Ba2CaMgCd2N2As2 (Cm)

This crystal was built from BaCaCdPAs (Cmc21) by replacing 50% of the Ca by Mg in an ordered pattern, then replacing P by N.

HSE06: hybrid DFT (VASP), gave the structure
r2SCAN: meta-GGA DFT (VASP), relaxed for itself
PET-MAD-S 1.6: machine-learned potential, relaxed for itself
PBEsol: plane-wave DFT (VASP), relaxed for itself

Computing times, on virtual CPUs of a shared Intel Xeon server
Method | k-points | One run
HSE06 (VASP) | 3×2×3 | 4.9 min on 12 CPUs
PBEsol (VASP) | 7×5×7 | 2.5 min on 4 CPUs
r2SCAN (VASP) | 7×5×7 | 3.3 min on 8 CPUs
PET-MAD-S 1.6 | n/a | under 1 s on 1 CPU
One run is the wall time to compute the 10-atom cell from scratch, at fixed geometry with those k-points, plus any analysis of its bands, orbitals and charges, which differs between methods. Semilocal runs correct the energies, forces and stresses of HSE06 (VASP) for a coarse k-mesh, and a single run's time leaves them out.

An atom moved by 1.0 Å as the cell relaxed, so its bonds may not be those that it was built with. The HSE06 k-mesh is coarse, which can put its gap about 0.1 eV off. The density of states is a broadened average over interpolated bands, and can be 20% or more from the value at the Fermi level itself.

Band gap (eV): HSE06 gives 0.66, r2SCAN gives 0.34, PBEsol gives 0.00
Formation energy (eV/atom): HSE06 gives −0.614, r2SCAN gives −0.732, PET-MAD-S 1.6 gives −0.741, PBEsol gives −0.632
Volume per atom (Å³): HSE06 gives 22.06, r2SCAN gives 22.14, PET-MAD-S 1.6 gives 22.01, PBEsol gives 21.41
Bulk modulus (GPa): PET-MAD-S 1.6 gives 58
Density of states at E_F (states/eV per atom): PBEsol gives 0.04

In HSE06 the gap is indirect; the valence edge is mainly As p.

At 0 K, PET-MAD-S 1.6 finds no imaginary vibration in a supercell of 20 atoms.

The crystal is monoclinic (Cm). Its primitive cell in extended XYZ format, in Å:
10
Lattice="4.0551 0 0 0 -0.0708 7.0107 2.0276 -7.7605 0.0901" pbc="T T T"
N 2.028 -5.427 0.521
N 4.055 -2.525 4.036
Mg 2.028 -6.871 5.993
Ca 4.055 -0.716 2.57
As 2.028 -1.308 0.52
As 4.055 -6.587 4.146
Cd 2.028 -1.428 4.883
Cd 4.055 -6.442 1.24
Ba 2.028 -4.075 2.931
Ba 4.055 -3.755 6.436